Relaxed structures: In2AlAs3

In In2AlAs3, every In atom was replaced by Ga or Sb. Each began in the structure of In2AlAs3, and the atoms and the lattice relaxed within its symmetry.

Sb2AlAs3 (P3m1), unstable to distortion according to a learned potential, relaxed in PBEsol (our DFT code) (doubtful):
{"group": "P3m1", "cell": {"a": 3.949, "c": 12.959}, "sites": [["Al", "1a", 0, 0, 0.0905], ["As", "1a", 0, 0, 0.2877], ["As", "1b", "1/3", "2/3", 0.0344], ["As", "1c", "2/3", "1/3", 0.6631], ["Sb", "1b", "1/3", "2/3", 0.7763], ["Sb", "1c", "2/3", "1/3", 0.3981]]}

Sb2AlAs3 (P3m1), unstable to distortion according to a learned potential, relaxed in LDA (VASP):
{"group": "P3m1", "cell": {"a": 3.944, "c": 12.465}, "sites": [["Al", "1a", 0, 0, 0.0879], ["As", "1a", 0, 0, 0.2903], ["As", "1b", "1/3", "2/3", 0.0282], ["As", "1c", "2/3", "1/3", 0.6608], ["Sb", "1b", "1/3", "2/3", 0.7781], ["Sb", "1c", "2/3", "1/3", 0.4047]]}

Sb2AlAs3 (P3m1), unstable to distortion according to a learned potential, relaxed in r2SCAN (our DFT code) (doubtful: it relaxed to a cell whose proportions differ from the given one's by over 8%):
{"group": "P3m1", "cell": {"a": 3.948, "c": 14.354}, "sites": [["Al", "1a", 0, 0, 0.0983], ["As", "1a", 0, 0, 0.28], ["As", "1b", "1/3", "2/3", 0.0539], ["As", "1c", "2/3", "1/3", 0.6681], ["Sb", "1b", "1/3", "2/3", 0.7697], ["Sb", "1c", "2/3", "1/3", 0.38]]}

Ga2AlAs3 (P3m1), held on the lattice of In2AlAs3, relaxed in PBEsol (our DFT code):
{"group": "P3m1", "cell": {"a": 4.205, "c": 10.305}, "sites": [["Al", "1a", 0, 0, 0.0829], ["As", "1a", 0, 0, 0.3331], ["As", "1b", "1/3", "2/3", 0.0005], ["As", "1c", "2/3", "1/3", 0.6665], ["Ga", "1b", "1/3", "2/3", 0.75], ["Ga", "1c", "2/3", "1/3", 0.4169]]}

Ga2AlAs3 (P3m1), held on the lattice of In2AlAs3, relaxed in LDA (CP2K):
{"group": "P3m1", "cell": {"a": 4.178, "c": 10.233}, "sites": [["Al", "1a", 0, 0, 0.0828], ["As", "1a", 0, 0, 0.3331], ["As", "1b", "1/3", "2/3", 0.0006], ["As", "1c", "2/3", "1/3", 0.6665], ["Ga", "1b", "1/3", "2/3", 0.75], ["Ga", "1c", "2/3", "1/3", 0.4169]]}
